Trigonal Tl2CdSe2O6 from first principles

Tl2CdSe2O6 was built from K2CdSe2O6 (R-3m) by replacing K by Tl.

We optimised the atoms and lattice with plane-wave r2SCAN in VASP, keeping the symmetry. We then ran the hybrid PBE0@PBE (GPAW) on the result. For comparison we relaxed it with PBE (VASP) and the machine-learned potential MACE-MPA-0.

Computing times, on virtual CPUs of a shared server
Method | k-points | One run
r2SCAN (VASP) | 6×6×6 | not given
r2SCAN (GPAW) | 6×6×6 | 14 min on 8 CPUs
PBE (VASP) | 6×6×6 | not given
revTPSS (VASP) | 6×6×6 | not given
PBE0@PBE (GPAW) | 3×3×3 | 3.5 min on 4 CPUs
MACE-MPA-0 | n/a | under 1 s on 1 CPU
One run is the wall time to compute the 11-atom cell from scratch, at fixed geometry with those k-points, plus any analysis of its bands, orbitals and charges, which differs between methods.

Spin-orbit coupling is left out of the properties listed below, though the crystal holds Tl.

The crystal is trigonal (R-3m). Its primitive cell in fractional coordinates:
a, b, c = 5.773, 5.773, 7.309 Å; α, β, γ = 90°, 113.26°, 120°
O 0.0255 0.745 0.7705
O 0.0255 0.2806 0.7705
O 0.49 0.745 0.7705
O 0.9745 0.255 0.2295
O 0.51 0.255 0.2295
O 0.9745 0.7194 0.2295
Tl 0.6115 0.8058 0.4173
Tl 0.3885 0.1942 0.5827
Se 0.2545 0.6273 0.8818
Se 0.7455 0.3727 0.1182
Cd 0 0 0

Property | Method and value
Band gap (eV) | r2SCAN gives 3.45, PBE0@PBE gives 4.80, PBE gives 3.07
Formation energy (eV/atom) | r2SCAN gives −1.044, PBE gives −0.929, MACE-MPA-0 gives −1.079
Volume per atom (Å³) | r2SCAN gives 17.06, PBE gives 17.98, MACE-MPA-0 gives 17.92
Bulk modulus (GPa) | MACE-MPA-0 gives 49
Harmonic-mean hole mass (m_e) | r2SCAN gives 1.32, PBE gives 1.59

In r2SCAN the gap is nearly direct.

At 0 K, MACE-MPA-0 finds it unstable, with imaginary vibration at the zone centre (down to 49i cm⁻¹).